Tetragonal Mn2Fe4SiGe from first principles

This crystal was modelled from MnCo2Si (Fm-3m) by making a 1 + 1 superlattice of Si and Ge (001) planes, then replacing Co by Fe.

How was it computed?
Our DFT code relaxed the cell in PBEsol, with our DFT code's soft PAW datasets, plane waves to 420 eV, Gaussian smearing of 0.1 eV. A copy was also relaxed with the machine-learned potential SevenNet-0 and r2SCAN (our DFT code).

Computing times, on virtual CPUs of a shared AMD EPYC server
Method | k-points | One run
PBEsol (our DFT code) | 10×10×7 | 88 s on 1 CPU
r2SCAN (our DFT code) | 10×10×7 | 82 s on 1 CPU
MS0 (VASP) | 10×10×7 | not given
SevenNet-0 | n/a | under 1 s on 1 CPU
PBEsol+DMFT (w2dynamics) | 10×10×8 | not given
One run is the wall time to compute the 8-atom cell from scratch, at fixed geometry with those k-points, plus any analysis of its bands, orbitals and charges, which differs between methods. DMFT's k-points and times are for primitive cells, which can have fewer atoms, and one run covers its bands and all the iterations of its loop.

The formation energy's elemental references include antiferromagnetic fcc Mn. The density of states is a broadened average over interpolated bands, and can be 20% or more from the value at the Fermi level itself. Bulk Mn2Fe4SiGe was computed with parallel spins. At its relaxed geometry under PBEsol, the lower of two antiparallel starts ends about 20 meV per magnetic atom higher, and no other order was tried.

Where are the atoms?
data_Mn2Fe4SiGe
_symmetry_space_group_name_H-M 'P4/mmm'
_symmetry_Int_Tables_number 123
_cell_length_a 3.929
_cell_length_b 3.929
_cell_length_c 5.59
_cell_angle_alpha 90
_cell_angle_beta 90
_cell_angle_gamma 90
loop_
_atom_site_label
_atom_site_fract_x
_atom_site_fract_y
_atom_site_fract_z
Ge1 0.5 0.5 0
Si1 0 0 0.5
Mn1 0 0 0
Mn2 0.5 0.5 0.5
Fe1 0 0.5 0.2575

What is known of its stability?
At 0 K, PBEsol finds no imaginary vibration at the zone centre.

What does the calculation predict?
Formation energy (eV/atom): PBEsol gives −0.290, SevenNet-0 gives −0.287
Spin moment per atom (μB): PBEsol gives 0.75, r2SCAN gives 1.63
Volume per atom (Å³): PBEsol gives 10.79, SevenNet-0 gives 11.26
Bulk modulus (GPa): PBEsol gives 253, SevenNet-0 gives 212
Density of states at E_F (states/eV per atom): PBEsol gives 0.96, r2SCAN gives 0.66

It has no band gap in PBEsol, and the states at the Fermi level are mainly Fe d and Mn d. Dynamical mean-field theory (PBEsol+DMFT in w2dynamics; U = 6.6 eV and J = 0.82 eV on Fe d; U = 6 eV and J = 0.76 eV on Mn d) describes the paramagnet at 600 K. Such results depend on U and J. The paramagnet is a bad metal, in which d electrons of Mn scatter too strongly to form quasiparticles, so it has no mass enhancement. It has unscreened d moments of up to 2.9 μB.